Crystal record: Sn4Te3SeH4I4 (R3m)

This crystal was modelled from HfTeHI (R3m) by replacing 25% of the Te by Se in an ordered pattern, then replacing Hf by Sn.

How was it computed?
Structure relaxed by r2SCAN+rVV10 in our DFT code. Also run on that structure: the hybrid HSE06 (our DFT code). Relaxed separately: rVV10 (our DFT code).

Computing times, on virtual CPUs of a shared AMD EPYC server
Method | k-points | One run
r2SCAN+rVV10 (our DFT code) | 5×5×5 | 3.6 min on 2 CPUs
r2SCAN+rVV10 (VASP) | 5×5×5 | not given
rVV10 (our DFT code) | 5×5×5 | 2.1 min on 1 CPU
SCAN+rVV10 (VASP) | 5×5×5 | not given
GLLB-SC (GPAW) | 5×5×5 | not given
PBE0 (VASP) | 2×2×2 | not given
HSE06 (our DFT code) | 3×3×3 | 94 s on 4 CPUs
One run is the wall time to compute the 16-atom cell from scratch, at fixed geometry with those k-points, plus any analysis of its bands, orbitals and charges, which differs between methods. Semilocal runs correct the energies, forces and stresses of PBE0 (VASP) for a coarse k-mesh, and a single run's time leaves them out.

An atom moved by 1.2 Å as the cell relaxed, so its bonds may not be those that it was built with. A machine-learned potential finds that this structure, once disturbed, distorts and gains at least 116 meV per atom. Spin-orbit coupling is left out of the properties listed below, though the crystal holds I and Te. The formation energy's elemental references include the I2 molecule.

Where are the atoms?
{"space_group": "R3m (No. 160, hexagonal axes)", "abc_angstrom": [7.691, 7.691, 25.327], "angles": [90, 90, 120], "sites": [["H", "9b", 0.0875, 0.5437, 0.1589], ["H", "3a", 0, 0, 0.2019], ["Se", "3a", 0, 0, 0.9058], ["Te", "9b", 0.2126, 0.4253, 0.2739], ["I", "9b", 0.1589, 0.3178, 0.0568], ["I", "3a", 0, 0, 0.7517], ["Sn", "9b", 0.3346, 0.1673, 0.1694], ["Sn", "3a", 0, 0, 0.4575]]}

What does the calculation predict?
Property | r2SCAN+rVV10 | HSE06 | rVV10
Band gap (eV) | 0.27 | 0.55 | 0.10
Formation energy (eV/atom) | −0.006 | n/a | −0.049
Volume per atom (Å³) | 27.03 | n/a | 27.36
Highest TO phonon at Γ (cm⁻¹) | n/a | n/a | 1340

PBE0 typically makes a semiconductor's gap 0.5 eV too wide. The hybrid PBE0 in the program VASP disagrees on the band gap, giving 1.26 eV.

What is known of its stability?
At 0 K, rVV10 finds it unstable, with imaginary vibration at the zone centre (down to 101i cm⁻¹).